Computed properties of TiMoNi2Al4 (Pmm2)

The starting structure is that of TiMoAl6 (P4/mmm), with 1/3 of the Al replaced by Ni in one ordered arrangement.

How was it computed?
The geometry is from r2SCAN (our DFT code, 500 eV cutoff) under symmetry constraints. Values from the hybrid HSE06 (our DFT code) and PBEsol (our DFT code) follow a separate relaxation.

Computing times, on virtual CPUs of a shared AMD EPYC server
Method | k-points | One run
r2SCAN (our DFT code) | 12×8×4 | 91 s on 1 CPU
r2SCAN (VASP) | 12×8×4 | not given
PBEsol (our DFT code) | 12×8×4 | 55 s on 1 CPU
r2SCAN (our DFT code, second run) | 12×8×4 | 60 s on 1 CPU
r2SCAN-L (VASP) | 12×8×4 | not given
HSE06 (our DFT code) | 10×7×3 | 2.3 min on 2 CPUs
One run is the wall time to compute the 8-atom cell from scratch, at fixed geometry with those k-points, plus any analysis of its bands, orbitals and charges, which differs between methods.

The properties listed below are for a state with no moment on Ni. HSE06 tends to make a metal's bands too wide and its moments too large, so a GGA is often nearer to measurement. The density of states is a broadened average over interpolated bands, and can be 20% or more from the value at the Fermi level itself.

Where are the atoms?
data_TiMoNi2Al4
_symmetry_space_group_name_H-M 'Pmm2'
_symmetry_Int_Tables_number 25
_cell_length_a 2.809
_cell_length_b 4.342
_cell_length_c 9.05
_cell_angle_alpha 90
_cell_angle_beta 90
_cell_angle_gamma 90
loop_
_atom_site_label
_atom_site_fract_x
_atom_site_fract_y
_atom_site_fract_z
Al1 0.5 0.5 0.9496
Al2 0 0.5 0.2188
Al3 0.5 0 0.7536
Al4 0.5 0 0.2926
Ti1 0.5 0.5 0.5007
Ni1 0 0 0.5261
Ni2 0 0.5 0.7268
Mo1 0 0 0.0318

What does the calculation predict?
Formation energy (eV/atom): r2SCAN gives −0.362, HSE06 gives −0.358, PBEsol gives −0.350
Volume per atom (Å³): r2SCAN gives 13.80, HSE06 gives 13.77, PBEsol gives 13.70
Density of states at E_F (states/eV per atom): r2SCAN gives 0.59, HSE06 gives 0.40, PBEsol gives 0.63
Highest phonon at Γ (cm⁻¹): PBEsol gives 392

It has no band gap in r2SCAN, and the states at the Fermi level are mainly Ti d, Mo d and Ni d. It has none in HSE06 either. The force field EAM disagrees on the volume per atom, giving 15.92 Å³.

What is known of its stability?
At 0 K, the machine-learned potential PET-OMat-S finds no imaginary vibration in a supercell of 64 atoms.